Relaxed structures: Na2LiSn

Films of Na2LiSn with (10-10) faces were cut to different thicknesses. Each has the bulk's composition, and bare surfaces. Indices refer to the conventional cell of the ordered crystal (P63/mmc). The in-plane lattice was held at the bulk's, and all atoms relaxed.

The (10-10) surface of Na2LiSn (P63/mmc), 4.3 Å film, relaxed in PBE (VASP):
8
Lattice="5.0057 0 0 0 10.1478 0 0 0 15.8901" pbc="T T F"
Na 0 0.38 6.25
Na 0 4.694 6.25
Sn 0 7.611 7.36
Li 2.503 2.537 7.589
Li 2.503 7.611 8.301
Sn 0 2.537 8.53
Na 0 5.454 9.64
Na 0 9.768 9.64

The (10-10) surface of Na2LiSn (P63/mmc), 8.7 Å film, relaxed in PBE (VASP):
16
Lattice="5.0057 0 0 0 10.1478 0 0 0 20.2252" pbc="T T F"
Na 0 0.538 6.581
Na 0 4.536 6.581
Sn 0 7.611 6.786
Li 2.503 2.537 8.007
Li 2.503 7.611 8.152
Sn 0 2.537 9.125
Na 0 5.929 9.597
Na 0 9.293 9.597
Na 2.503 0.855 10.628
Na 2.503 4.219 10.628
Sn 2.503 7.611 11.1
Li 0 2.537 12.073
Li 0 7.611 12.219
Sn 2.503 2.537 13.44
Na 2.503 5.612 13.645
Na 2.503 9.61 13.645

The (10-10) surface of Na2LiSn (P63/mmc), 13.0 Å film, relaxed in PBE (VASP):
24
Lattice="5.0057 0 0 0 10.1478 0 0 0 24.5603" pbc="T T F"
Na 0 0.551 6.779
Na 0 4.523 6.779
Sn 0 7.611 6.987
Li 2.503 7.611 7.959
Li 2.503 2.537 8.234
Sn 0 2.537 9.283
Na 0 5.852 9.69
Na 0 9.37 9.69
Sn 2.503 7.611 10.797
Na 2.503 0.851 10.858
Na 2.503 4.223 10.858
Li 0 2.537 12.125
Li 0 7.611 12.435
Na 2.503 5.925 13.702
Na 2.503 9.297 13.702
Sn 2.503 2.537 13.764
Na 0 0.778 14.87
Na 0 4.296 14.87
Sn 0 7.611 15.277
Li 2.503 7.611 16.326
Li 2.503 2.537 16.601
Sn 0 2.537 17.574
Na 0 5.624 17.781
Na 0 9.597 17.781
